Relaxed structures: SnCdO2

In a sheet of SnCdO2, every Cd atom was replaced by Mg or Cu. Each began in the structure of SnCdO2, and the atoms and the in-plane lattice relaxed within its symmetry.

A sheet of SnMgO2, held on the lattice of SnCdO2, relaxed in PBE (VASP):
4
Lattice="4.163 0 0 0 4.163 0 0 0 14.6711" pbc="T T F"
Sn 0 0 6.727
O 2.082 0 7.743
O 0 2.082 7.743
Mg 2.082 2.082 8.001
